Computed properties of CdHgZn2Se4 (Cm)

This crystal was derived from CdHgZn2Te4 (Cm; itself made from ZnTe by substitution) by replacing Te by Se.

How was it computed?
Our DFT code relaxed the cell in HSE06, with our DFT code's soft PAW datasets, plane waves to 420 eV, Gaussian smearing of 0.02 eV, and energies, forces and stresses corrected to twice the k-points along each axis by r2SCAN's change. A copy was also relaxed with r2SCAN (our DFT code) and the machine-learned potential PET-OMat-S.

Computing times, on virtual CPUs of a shared AMD EPYC server
Method | k-points | One run
HSE06 (our DFT code) | 4×3×4 | 98 s on 2 CPUs
r2SCAN (our DFT code) | 5×4×5 | 2.2 min on 1 CPU
r2SCAN+D4 (VASP) | 5×4×5 | not given
TASK (VASP) | 5×4×5 | not given
DD-RSH-CAM (VASP) | 3×2×3 | not given
PET-OMat-S | n/a | under 1 s on 1 CPU
One run is the wall time to compute the 8-atom cell from scratch, at fixed geometry with those k-points, plus any analysis of its bands, orbitals and charges, which differs between methods. One run of DD-RSH-CAM (VASP) leaves out the run for its permittivity. Semilocal runs correct the energies, forces and stresses of HSE06 (our DFT code) for a coarse k-mesh, and a single run's time leaves them out.

Spin-orbit coupling is left out of the properties listed below, though the crystal holds Hg. The HSE06 k-mesh is coarse, which can put its gap about 0.05 eV off.

Where are the atoms?
The crystal is monoclinic (Cm). Its primitive cell in extended XYZ format, in Å:
8
Lattice="0 4.1779 0 -3.4061 0 6.4303 7.7913 -2.089 -0.0497" pbc="T T T"
Zn 3.562 2.089 0.497
Zn -2.216 0 4.285
Cd 7.156 0 1.011
Se 1.758 2.089 2.165
Se 5.725 2.089 1.748
Se -0.039 0 5.54
Se 4.377 0 4.871
Hg 1.965 0 3.772

What does the calculation predict?
Property | HSE06 | r2SCAN | PET-OMat-S
Band gap (eV) | 1.29 | 0.80 | n/a
Formation energy (eV/atom) | −0.688 | −0.653 | −0.539
Volume per atom (Å³) | 26.08 | 25.81 | 26.85
Bulk modulus (GPa) | n/a | n/a | 48
Harmonic-mean electron mass (m_e) | n/a | 0.080 | n/a
Harmonic-mean hole mass (m_e) | n/a | 0.23 | n/a

In HSE06 the gap is direct. LDA in the program Quantum ESPRESSO disagrees on the band gap, giving 0.08 eV. PBEsol in our DFT code disagrees on the band gap, giving 0.31 eV.

What is known of its stability?
At 0 K, HSE06 finds no imaginary vibration at the zone centre.